Orthorhombic KAu2PSe4 from first principles

The starting structure is a calculated one from the Alexandria database (agm004774236).

Method
The geometry is from HSE06 (our DFT code, 420 eV cutoff) under symmetry constraints. Single-point runs followed with G0W0@r2SCAN (VASP). Values from r2SCAN (our DFT code) follow a separate relaxation.

Computing times, on virtual CPUs of a shared AMD EPYC server
Method | k-points | One run
HSE06 (our DFT code) | 5×5×5 | 86 s on 4 CPUs
r2SCAN (our DFT code) | 5×5×5 | 95 s on 1 CPU
r2SCAN+D3(BJ) (GPAW) | 5×5×5 | not given
TPSSh (VASP) | 3×3×3 | not given
G0W0@r2SCAN (VASP) | 2×2×2 | not given
evGW0@r2SCAN (VASP) | 2×2×2 | not given
One run is the wall time to compute the 8-atom cell from scratch, at fixed geometry with those k-points, plus any analysis of its bands, orbitals and charges, which differs between methods.

The G0W0@r2SCAN gap is rough, as its basis and k-mesh aren't fully converged. The formation energy's elemental references include orthorhombic P.

Structure
{"space_group": "I222 (No. 23)", "abc_angstrom": [6.445, 8.524, 8.643], "angles": [90, 90, 90], "sites": [["P", "2c", 0, 0, 0.5], ["K", "2a", 0, 0, 0], ["Se", "8k", 0.1873, 0.1591, 0.3493], ["Au", "4j", 0, 0.5, 0.1725]]}

Properties
Property | HSE06 | G0W0@r2SCAN | r2SCAN
Band gap (eV) | 2.09 | 2.49 | 1.26
Formation energy (eV/atom) | −0.429 | n/a | −0.427
Volume per atom (Å³) | 29.68 | n/a | 28.52
Harmonic-mean electron mass (m_e) | n/a | n/a | 0.781
Harmonic-mean hole mass (m_e) | n/a | n/a | 0.58

In HSE06 the gap is nearly direct. The self-consistent evGW0@r2SCAN in the program VASP gives a band gap of 2.65 eV. LDA in the program Quantum ESPRESSO disagrees on the harmonic-mean electron mass, giving 0.319 m_e. BEEF-vdW in the program VASP disagrees on the harmonic-mean electron mass, giving 0.356 m_e.

Stability
At 0 K, HSE06 finds no imaginary vibration at the zone centre, though PBEsol in our DFT code finds almost no stiffness against one strain.